Relaxed structures: HfTi2VO8

In HfTi2VO8, every V atom was replaced by Nb, Mo or Ta. Each began in the structure of HfTi2VO8, and the atoms and the lattice relaxed within its symmetry.

HfTi2NbO8 (Cmmm), spin-polarized, relaxed in PBEsol (VASP):
{"group": "Cmmm", "cell": {"a": 6.625, "b": 6.659, "c": 6.1}, "sites": [["Hf", "2a", 0, 0, 0], ["Nb", "2d", 0, 0, 0.5], ["O", "4g", 0.1889, 0.5, 0], ["O", "4h", 0.1947, 0.5, 0.5], ["O", "8n", 0, 0.2006, 0.2586], ["Ti", "4l", 0, 0.5, 0.2499]]}

HfTi2MoO8 (Cmmm), spin-polarized, unstable to distortion according to a learned potential, relaxed in PBEsol (VASP):
{"group": "Cmmm", "cell": {"a": 6.599, "b": 6.649, "c": 6.047}, "sites": [["Hf", "2a", 0, 0, 0], ["Mo", "2d", 0, 0, 0.5], ["O", "4g", 0.1889, 0.5, 0], ["O", "4h", 0.1969, 0.5, 0.5], ["O", "8n", 0, 0.2039, 0.2595], ["Ti", "4l", 0, 0.5, 0.2507]]}

HfTi2TaO8 (Cmmm), spin-polarized, relaxed in PBEsol (VASP):
{"group": "Cmmm", "cell": {"a": 6.623, "b": 6.666, "c": 6.121}, "sites": [["Hf", "2a", 0, 0, 0], ["O", "4g", 0.1895, 0.5, 0], ["O", "4h", 0.1965, 0.5, 0.5], ["O", "8n", 0, 0.199, 0.2592], ["Ta", "2d", 0, 0, 0.5], ["Ti", "4l", 0, 0.5, 0.2492]]}

HfTi2NbO8 (Cmmm), held on the lattice of HfTi2VO8, relaxed in PBEsol (VASP):
{"group": "Cmmm", "cell": {"a": 6.538, "b": 6.558, "c": 5.973}, "sites": [["Hf", "2a", 0, 0, 0], ["Nb", "2d", 0, 0, 0.5], ["O", "4i", 0, 0.31, 0], ["O", "4j", 0, 0.3043, 0.5], ["O", "8o", 0.2038, 0, 0.2581], ["Ti", "4l", 0, 0.5, 0.2496]]}
